K7Ag5Sb4O16 (P2)

K7Ag5Sb4O16 was derived from Ag3SbO4 (P4122) by replacing 58.3% of the Ag by Na in an ordered pattern, then replacing Na by K.

Method
The DFT code relaxed the cell in r2SCAN, with the DFT code's soft PAW datasets, plane waves to 500 eV, Gaussian smearing of 0.1 eV. That geometry also served for the hybrid HSE06. A copy was also relaxed with PBEsol.

Computing times, on virtual CPUs of a shared AMD EPYC server
Method | k-points | One run
r2SCAN | 5×5×4 | 4.8 min on 4 CPUs
PBEsol | 5×5×4 | 1.9 min on 4 CPUs
r2SCAN (second run) | 5×5×4 | 3.1 min on 2 CPUs
HSE06 | 3×3×2 | 2.3 min on 4 CPUs
DD-RSH-CAM | 3×3×2 | 2.4 min on 4 CPUs
One run is the wall time to compute the 32-atom cell from scratch, at fixed geometry with those k-points, plus any analysis of its bands, orbitals and charges, which differs between methods. One run of DD-RSH-CAM leaves out the run for its permittivity.

Spin-orbit coupling is left out of the properties listed below, though the crystal holds Sb.

Structure
Monoclinic, P2 (No. 3), with a = 7.496 Å, b = 7.200 Å, c = 9.161 Å, β = 91.1°
O 2e (0.109, 0.296, 0.717), 2e (0.307, 0.089, 0.031), 2e (0.115, 0.692, 0.768), 2e (0.310, 0.903, 0.471), 2e (0.691, 0.475, 0.031), 2e (0.517, 0.299, 0.221), 2e (0.311, 0.515, 0.525), 2e (0.510, 0.690, 0.279)
K 1a (0, 0.272, 0), 1b (0, 0.740, 1/2), 1a (0, 0.833, 0), 1c (1/2, 0.786, 0), 2e (0.207, 0.499, 0.248), 1d (1/2, 0.209, 1/2)
Ag 2e (0.198, 0.995, 0.723), 2e (0.297, 0.003, 0.253), 1b (0, 0.264, 1/2)
Sb 1c (1/2, 0.272, 0), 2e (0.709, 0.497, 0.254), 1d (1/2, 0.717, 1/2)

Properties
Property | Method and value
Band gap (eV) | r2SCAN gives 1.52, HSE06 gives 2.42, PBEsol gives 1.07
Formation energy (eV/atom) | r2SCAN gives −1.356, PBEsol gives −1.235
Volume per atom (Å³) | r2SCAN gives 15.45, PBEsol gives 15.32
Harmonic-mean electron mass (m_e) | r2SCAN gives 0.474, PBEsol gives 0.505

In r2SCAN the gap is indirect; the valence edge is mainly O p and Ag d. The hybrid DD-RSH-CAM in a DFT program disagrees on the band gap, giving 3.74 eV.